Trigonal Fe4Pd from first principles

Fe4Pd was modelled from Fe4Co (R-3m; itself made from Fe by substitution) by replacing Co by Pd.

Structure relaxed by PBE in the program VASP. Also run on that structure: r2SCAN (VASP). Relaxed separately: the machine-learned potential MACE-MPA-0.

Computing times, on virtual CPUs of a shared server
Method | k-points | One run
PBE (VASP) | 11×11×11 | 2.4 min on 2 CPUs
r2SCAN (VASP) | 11×11×11 | 6.7 min on 6 CPUs
MACE-MPA-0 | n/a | under 1 s on 1 CPU
One run is the wall time to compute the 5-atom cell from scratch, at fixed geometry with those k-points, plus any analysis of its bands, orbitals and charges, which differs between methods.

The density of states is a broadened average over interpolated bands, and can be 20% or more from the value at the Fermi level itself. Bulk Fe4Pd was computed with parallel spins. At its relaxed geometry under PBE, the lower of two antiparallel starts ends about 65 meV per magnetic atom higher, and no other order was tried.

{"space_group": "R-3m (No. 166, hexagonal axes)", "abc_angstrom": [4.148, 4.148, 12.778], "angles": [90, 90, 120], "sites": [["Fe", "6c", 0, 0, 0.2973], ["Fe", "6c", 0, 0, 0.0935], ["Pd", "3b", 0, 0, 0.5]]}

At 0 K, MACE-MPA-0 finds no imaginary vibration in a supercell of 40 atoms. In PBE it is unstable against its elements.

Property | PBE | MACE-MPA-0 | r2SCAN
Formation energy (eV/atom) | 0.056 | 0.063 | n/a
Spin moment per atom (μB) | 2.24 | n/a | 2.39
Volume per atom (Å³) | 12.69 | 12.75 | n/a
Bulk modulus (GPa) | n/a | 161 | n/a
Density of states at E_F (states/eV per atom) | 0.92 | n/a | 0.63

It has no band gap in PBE, and the states at the Fermi level are mainly Fe d.